Relaxed structures: HfGeO4

In HfGeO4, every Hf atom was replaced by Zr or Sn. Each began in the structure of HfGeO4, and the atoms and the lattice relaxed within its symmetry.

SnGeO4 (I41/a), relaxed in PBE:
{"group": "I4_1/a", "origin": 2, "cell": {"a": 4.86, "c": 11.001}, "sites": [["Ge", "4b", 0, 0.25, 0.625], ["O", "16f", 0.1864, 0.4854, 0.2949], ["Sn", "4a", 0, 0.25, 0.125]]}
